Crystal record: Ge2InSbSe5 (R3m)

Ge2InSbSe5 was built from Ge2BiSbTe5 (R3m; itself made from Ge2Bi2Te5 by substitution) by replacing Bi by In, then replacing Te by Se.

Structure relaxed by r2SCAN+rVV10 in the program VASP.

Computing times, on virtual CPUs of a shared Intel Xeon server
Method | k-points | One run
r2SCAN+rVV10 (VASP) | 7×7×7 | 6.1 min on 8 CPUs
revTPSS (VASP) | 7×7×7 | 13 min on 2 CPUs
One run is the wall time to compute the 9-atom cell from scratch, at fixed geometry with those k-points, plus any analysis of its bands, orbitals and charges, which differs between methods.

Trigonal, R3m (No. 160, hexagonal axes), with a = 3.947 Å, c = 50.296 Å
Ge 3a (0, 0, 0.0892), 3a (0, 0, 0.4929)
Sb 3a (0, 0, 0.3078)
Se 3a (0, 0, 0.6015), 3a (0, 0, 0.8002), 3a (0, 0, 0.2057), 3a (0, 0, 0.0053), 3a (0, 0, 0.3969)
In 3a (0, 0, 0.9005)

In has 6 Se at 2.68 to 2.86 Å; Ge has 6 Se at 2.62 to 3.25 Å; Sb has 6 Se at 2.76 to 3.03 Å.

Method | Formation energy (eV/atom) | Volume per atom (Å³)
r2SCAN+rVV10 | −0.327 | 25.13

It has no band gap in r2SCAN+rVV10.